Relaxed structures: Mg4HfTiO8

In Mg4HfTiO8, every Ti atom was replaced by Zr or Sn. Each began in the structure of Mg4HfTiO8, and the atoms and the lattice relaxed within its symmetry.

Mg4HfTiO8 (C2/m), relaxed in r2SCAN+rVV10 (our DFT code):
{"group": "C2/m", "cell": {"a": 10.465, "b": 5.974, "c": 6.106, "beta": 125.31}, "sites": [["Hf", "2b", 0, 0.5, 0], ["Mg", "4f", 0.25, 0.25, 0.5], ["Mg", "4i", 0.1349, 0, 0.8797], ["O", "4i", 0.2271, 0.5, 0.7162], ["O", "4i", 0.2384, 0.5, 0.2599], ["O", "8j", 0.0032, 0.2717, 0.2619], ["Ti", "2d", 0, 0.5, 0.5]]}

Mg4HfZrO8 (C2/m), relaxed in r2SCAN (our DFT code):
{"group": "C2/m", "cell": {"a": 10.696, "b": 6.049, "c": 6.294, "beta": 126.0}, "sites": [["Hf", "2b", 0, 0.5, 0], ["Mg", "4e", 0.25, 0.25, 0], ["Mg", "4i", 0.1345, 0, 0.3839], ["O", "4i", 0.238, 0.5, 0.2206], ["O", "4i", 0.2385, 0.5, 0.7569], ["O", "8j", 0.0036, 0.2685, 0.7556], ["Zr", "2d", 0, 0.5, 0.5]]}

Mg4HfZrO8 (C2/m), relaxed in r2SCAN+rVV10 (our DFT code):
{"group": "C2/m", "cell": {"a": 10.668, "b": 6.032, "c": 6.284, "beta": 126.04}, "sites": [["Hf", "2b", 0, 0.5, 0], ["Mg", "4e", 0.25, 0.25, 0], ["Mg", "4i", 0.1343, 0, 0.3838], ["O", "4i", 0.2385, 0.5, 0.2211], ["O", "4i", 0.2391, 0.5, 0.7574], ["O", "8j", 0.0038, 0.2681, 0.7558], ["Zr", "2d", 0, 0.5, 0.5]]}

Mg4HfSnO8 (C2/m), relaxed in PBEsol (VASP):
{"group": "C2/m", "cell": {"a": 10.631, "b": 6.058, "c": 6.227, "beta": 125.76}, "sites": [["Hf", "2b", 0, 0.5, 0], ["Mg", "4e", 0.25, 0.25, 0], ["Mg", "4i", 0.1358, 0, 0.3899], ["O", "4i", 0.2355, 0.5, 0.7521], ["O", "4i", 0.2366, 0.5, 0.2176], ["O", "8j", 0.0039, 0.266, 0.756], ["Sn", "2d", 0, 0.5, 0.5]]}

Mg4HfSnO8 (C2/m), relaxed in r2SCAN+rVV10 (our DFT code):
{"group": "C2/m", "cell": {"a": 10.613, "b": 6.041, "c": 6.221, "beta": 125.88}, "sites": [["Hf", "2b", 0, 0.5, 0], ["Mg", "4e", 0.25, 0.25, 0], ["Mg", "4i", 0.1351, 0, 0.389], ["O", "4i", 0.2354, 0.5, 0.7515], ["O", "4i", 0.2378, 0.5, 0.2186], ["O", "8j", 0.0041, 0.2661, 0.7542], ["Sn", "2d", 0, 0.5, 0.5]]}

Mg4HfZrO8 (C2/m), held on the lattice of Mg4HfTiO8, relaxed in r2SCAN (our DFT code):
{"group": "C2/m", "cell": {"a": 10.492, "b": 5.99, "c": 6.117, "beta": 125.29}, "sites": [["Hf", "2b", 0, 0.5, 0], ["Mg", "4f", 0.25, 0.25, 0.5], ["Mg", "4i", 0.1327, 0, 0.8842], ["O", "4i", 0.2389, 0.5, 0.255], ["O", "4i", 0.2397, 0.5, 0.7219], ["O", "8j", 0.0053, 0.2646, 0.2534], ["Zr", "2d", 0, 0.5, 0.5]]}

Mg4HfZrO8 (C2/m), held on the lattice of Mg4HfTiO8, relaxed in PBEsol (VASP):
{"group": "C2/m", "cell": {"a": 10.483, "b": 5.979, "c": 6.105, "beta": 125.22}, "sites": [["Hf", "2b", 0, 0.5, 0], ["Mg", "4f", 0.25, 0.25, 0.5], ["Mg", "4i", 0.1332, 0, 0.8848], ["O", "4i", 0.2381, 0.5, 0.254], ["O", "4i", 0.2393, 0.5, 0.7214], ["O", "8j", 0.005, 0.2652, 0.2526], ["Zr", "2d", 0, 0.5, 0.5]]}

Mg4HfZrO8 (C2/m), held on the lattice of Mg4HfTiO8, relaxed in r2SCAN+rVV10 (our DFT code):
{"group": "C2/m", "cell": {"a": 10.466, "b": 5.976, "c": 6.104, "beta": 125.32}, "sites": [["Hf", "2b", 0, 0.5, 0], ["Mg", "4f", 0.25, 0.25, 0.5], ["Mg", "4i", 0.1325, 0, 0.884], ["O", "4i", 0.2394, 0.5, 0.2554], ["O", "4i", 0.2401, 0.5, 0.7223], ["O", "8j", 0.0054, 0.2642, 0.2535], ["Zr", "2d", 0, 0.5, 0.5]]}
